Relaxed structures: AgGaS2

In AgGaS2, one Ga atom in 8 was replaced by Cd or In. All runs used one cell of 32 atoms, in which the atoms and the lattice relaxed.

AgGaS2 (I-42d), relaxed in r2SCAN+rVV10:
{"group": "I-42d", "cell": {"a": 5.735, "c": 10.318}, "sites": [["Ag", "4a", 0, 0, 0], ["Ga", "4b", 0, 0, 0.5], ["S", "8d", 0.2117, 0.25, 0.625]]}

Cd substituting for Ga in AgGaS2 (I-42d), 1 in 8, spin-polarized, relaxed in r2SCAN:
{"group": "I-4", "cell": {"a": 8.143, "c": 21.084}, "sites": [["Ag", "4e", 0, 0, 0.2576], ["Ag", "4f", 0, 0.5, 0.0015], ["Ag", "8g", 0.2486, 0.2499, 0.1264], ["Cd", "2b", 0, 0, 0.5], ["Ga", "2a", 0, 0, 0], ["Ga", "2c", 0, 0.5, 0.25], ["Ga", "2d", 0, 0.5, 0.75], ["Ga", "8g", 0.2391, 0.2498, 0.8734], ["S", "8g", 0.0143, 0.2622, 0.808], ["S", "8g", 0.0193, 0.771, 0.0632], ["S", "8g", 0.0196, 0.75, 0.5689], ["S", "8g", 0.0237, 0.2739, 0.314]]}

Cd substituting for Ga in AgGaS2 (I-42d), 1 in 8, spin-polarized, relaxed in PBEsol:
{"group": "I-4", "cell": {"a": 7.987, "c": 21.324}, "sites": [["Ag", "4e", 0, 0, 0.2562], ["Ag", "4f", 0, 0.5, 0.0005], ["Ag", "8g", 0.2463, 0.249, 0.1269], ["Cd", "2b", 0, 0, 0.5], ["Ga", "2a", 0, 0, 0], ["Ga", "2c", 0, 0.5, 0.25], ["Ga", "2d", 0, 0.5, 0.75], ["Ga", "8g", 0.2407, 0.2504, 0.8737], ["S", "8g", 0.0121, 0.2593, 0.8085], ["S", "8g", 0.0144, 0.7487, 0.5685], ["S", "8g", 0.0164, 0.7662, 0.0628], ["S", "8g", 0.0189, 0.2697, 0.3139]]}

Cd substituting for Ga in AgGaS2 (I-42d), 1 in 8, spin-polarized, relaxed in r2SCAN+rVV10:
{"group": "I-4", "cell": {"a": 8.107, "c": 20.958}, "sites": [["Ag", "4e", 0, 0, 0.258], ["Ag", "4f", 0, 0.5, 0.0021], ["Ag", "8g", 0.2483, 0.2504, 0.1266], ["Cd", "2b", 0, 0, 0.5], ["Ga", "2a", 0, 0, 0], ["Ga", "2c", 0, 0.5, 0.25], ["Ga", "2d", 0, 0.5, 0.75], ["Ga", "8g", 0.2386, 0.2498, 0.8734], ["S", "8g", 0.0134, 0.2614, 0.8079], ["S", "8g", 0.0188, 0.7706, 0.0633], ["S", "8g", 0.0189, 0.7493, 0.5687], ["S", "8g", 0.0236, 0.2736, 0.3142]]}

In substituting for Ga in AgGaS2 (I-42d), 1 in 8, relaxed in r2SCAN:
{"group": "I-4", "cell": {"a": 8.163, "c": 21.02}, "sites": [["Ag", "4e", 0, 0, 0.2545], ["Ag", "4f", 0, 0.5, 0.0027], ["Ag", "8g", 0.2442, 0.2508, 0.127], ["Ga", "2a", 0, 0, 0], ["Ga", "2c", 0, 0.5, 0.25], ["Ga", "2d", 0, 0.5, 0.75], ["Ga", "8g", 0.2428, 0.2479, 0.873], ["In", "2b", 0, 0, 0.5], ["S", "8g", 0.0163, 0.2658, 0.8096], ["S", "8g", 0.0189, 0.7544, 0.5678], ["S", "8g", 0.0212, 0.7712, 0.0628], ["S", "8g", 0.023, 0.2726, 0.3132]]}

In substituting for Ga in AgGaS2 (I-42d), 1 in 8, relaxed in PBEsol:
{"group": "I-4", "cell": {"a": 8.018, "c": 21.206}, "sites": [["Ag", "4e", 0, 0, 0.2541], ["Ag", "4f", 0, 0.5, 0.0023], ["Ag", "8g", 0.2441, 0.2498, 0.1268], ["Ga", "2a", 0, 0, 0], ["Ga", "2c", 0, 0.5, 0.25], ["Ga", "2d", 0, 0.5, 0.75], ["Ga", "8g", 0.2437, 0.248, 0.8731], ["In", "2b", 0, 0, 0.5], ["S", "8g", 0.0134, 0.2622, 0.8098], ["S", "8g", 0.0149, 0.751, 0.5676], ["S", "8g", 0.0174, 0.7671, 0.0627], ["S", "8g", 0.0184, 0.2687, 0.3132]]}

In substituting for Ga in AgGaS2 (I-42d), 1 in 8, relaxed in r2SCAN+rVV10:
{"group": "I-4", "cell": {"a": 8.13, "c": 20.881}, "sites": [["Ag", "4e", 0, 0, 0.2548], ["Ag", "4f", 0, 0.5, 0.0031], ["Ag", "8g", 0.2439, 0.2511, 0.1269], ["Ga", "2a", 0, 0, 0], ["Ga", "2c", 0, 0.5, 0.25], ["Ga", "2d", 0, 0.5, 0.75], ["Ga", "8g", 0.2424, 0.2481, 0.8729], ["In", "2b", 0, 0, 0.5], ["S", "8g", 0.0154, 0.2651, 0.8096], ["S", "8g", 0.0181, 0.7535, 0.5677], ["S", "8g", 0.0209, 0.7708, 0.0628], ["S", "8g", 0.0226, 0.2721, 0.3132]]}

In substituting for Ga in AgGaS2 (I-42d), 1 in 8, relaxed in HSE06:
{"group": "I-4", "cell": {"a": 8.182, "c": 21.159}, "sites": [["Ag", "4e", 0, 0, 0.2541], ["Ag", "4f", 0, 0.5, 0.0019], ["Ag", "8g", 0.2448, 0.2501, 0.127], ["Ga", "2a", 0, 0, 0], ["Ga", "2c", 0, 0.5, 0.25], ["Ga", "2d", 0, 0.5, 0.75], ["Ga", "8g", 0.2435, 0.2477, 0.8731], ["In", "2b", 0, 0, 0.5], ["S", "8g", 0.0177, 0.2667, 0.8098], ["S", "8g", 0.0198, 0.7561, 0.5676], ["S", "8g", 0.0215, 0.7717, 0.0628], ["S", "8g", 0.0233, 0.2731, 0.3131]]}
